Relaxed structures: TiRhCo4

In TiRhCo4, one Ti atom in 4 was replaced by Mg or Zr. All runs used one cell of 24 atoms, in which the atoms and the lattice relaxed.

TiRhCo4 (F-43m), spin-polarized, relaxed in r2SCAN+rVV10 (doubtful):
{"group": "F-43m", "cell": {"a": 6.611}, "sites": [["Co", "16e", 0.1251, 0.1251, 0.6251], ["Rh", "4c", 0.25, 0.25, 0.25], ["Ti", "4a", 0, 0, 0]]}

Mg substituting for Ti in TiRhCo4 (F-43m), 1 in 4, spin-polarized, relaxed in r2SCAN (doubtful):
{"group": "P-43m", "cell": {"a": 6.65}, "sites": [["Co", "4e", 0.3753, 0.3753, 0.6247], ["Co", "12i", 0.1265, 0.1265, 0.6245], ["Mg", "1a", 0, 0, 0], ["Rh", "4e", 0.253, 0.253, 0.253], ["Ti", "3c", 0, 0.5, 0.5]]}

Mg substituting for Ti in TiRhCo4 (F-43m), 1 in 4, spin-polarized, relaxed in PBEsol (doubtful):
{"group": "P-43m", "cell": {"a": 6.584}, "sites": [["Co", "4e", 0.3754, 0.3754, 0.6246], ["Co", "12i", 0.1268, 0.1268, 0.6218], ["Mg", "1a", 0, 0, 0], ["Rh", "4e", 0.2522, 0.2522, 0.2522], ["Ti", "3c", 0, 0.5, 0.5]]}

Mg substituting for Ti in TiRhCo4 (F-43m), 1 in 4, spin-polarized, relaxed in r2SCAN+rVV10 (doubtful):
{"group": "P-43m", "cell": {"a": 6.628}, "sites": [["Co", "4e", 0.3753, 0.3753, 0.6247], ["Co", "12i", 0.1264, 0.1264, 0.6245], ["Mg", "1a", 0, 0, 0], ["Rh", "4e", 0.2529, 0.2529, 0.2529], ["Ti", "3c", 0, 0.5, 0.5]]}

Zr substituting for Ti in TiRhCo4 (F-43m), 1 in 4, spin-polarized, relaxed in r2SCAN (doubtful):
{"group": "P-43m", "cell": {"a": 6.667}, "sites": [["Co", "4e", 0.3749, 0.3749, 0.6251], ["Co", "12i", 0.1276, 0.1276, 0.62], ["Rh", "4e", 0.2517, 0.2517, 0.2517], ["Ti", "3c", 0, 0.5, 0.5], ["Zr", "1a", 0, 0, 0]]}

Zr substituting for Ti in TiRhCo4 (F-43m), 1 in 4, spin-polarized, relaxed in PBEsol:
{"group": "P-43m", "cell": {"a": 6.601}, "sites": [["Co", "4e", 0.3753, 0.3753, 0.6247], ["Co", "12i", 0.1269, 0.1269, 0.6202], ["Rh", "4e", 0.2526, 0.2526, 0.2526], ["Ti", "3c", 0, 0.5, 0.5], ["Zr", "1a", 0, 0, 0]]}

Zr substituting for Ti in TiRhCo4 (F-43m), 1 in 4, spin-polarized, relaxed in r2SCAN+rVV10 (doubtful):
{"group": "P-43m", "cell": {"a": 6.646}, "sites": [["Co", "4e", 0.3749, 0.3749, 0.6251], ["Co", "12i", 0.1276, 0.1276, 0.6201], ["Rh", "4e", 0.2518, 0.2518, 0.2518], ["Ti", "3c", 0, 0.5, 0.5], ["Zr", "1a", 0, 0, 0]]}
